U2NiHgSn2 (P-6m2)

This crystal was derived from U2NiZnSn2 (P-6m2; itself made from UCuSn by substitution) by replacing Zn by Hg.

Structure relaxed by PBEsol in our DFT code. Also run on that structure: the hybrid HSE06 (our DFT code).

Computing times, on virtual CPUs of a shared AMD EPYC server
Method | k-points | One run
PBEsol (our DFT code) | 9×9×6 | 85 s on 2 CPUs
r2SCAN (VASP) | 9×9×6 | not given
HSE06 (our DFT code) | 7×7×5 | 9 min on 16 CPUs
One run is the wall time to compute the 6-atom cell from scratch, at fixed geometry with those k-points, plus any analysis of its bands, orbitals and charges, which differs between methods.

In compounds of U, Np and Pu the orbital moment opposes the spin and is usually the larger, so a spin moment doesn't compare with a measured moment. Several 5f metals to which DFT gives moments, such as δ-Pu and UAl2, really have no magnetic order. Spin-orbit coupling is left out of the properties listed below, though it is strong in a 5f shell. PBEsol: Without a Hubbard U, the 5f levels lie too near the Fermi level, and PBEsol's volumes for magnetic 5f compounds are typically 4 to 5% below the measured ones. HSE06: A partly filled 5f shell can settle in one of several states, which need not be the lowest, nor the same in every cell. HSE06 tends to make a metal's bands too wide and its moments too large, so a GGA is often nearer to measurement. Bulk U2NiHgSn2 was computed with parallel spins. At its relaxed geometry under PBEsol, the lower of two antiparallel starts ends within 15 meV per magnetic atom, so the true order is left open.

The crystal is hexagonal (P-6m2). Its primitive cell in extended XYZ format, in Å:
6
Lattice="-2.4591 4.2593 0 -2.4591 -4.2593 0 0 0 5.8916" pbc="T T T"
Ni -2.459 -1.42 2.946
Hg -2.459 1.42 0
Sn -2.459 1.42 2.946
Sn -2.459 -1.42 0
U 0 0 1.656
U 0 0 4.236

Formation energy (eV/atom): PBEsol gives 0.005
Spin moment per atom (μB): PBEsol gives 0.82, HSE06 gives 1.13
Volume per atom (Å³): PBEsol gives 20.57

It has no band gap in PBEsol, and the states at the Fermi level are mainly U f. It has none in HSE06 either. SOGGA11 in the program VASP disagrees on the spin moment per atom, giving 0.00 μB.

At 0 K, the machine-learned potential PET-OMat-S finds no imaginary vibration in a supercell of 48 atoms.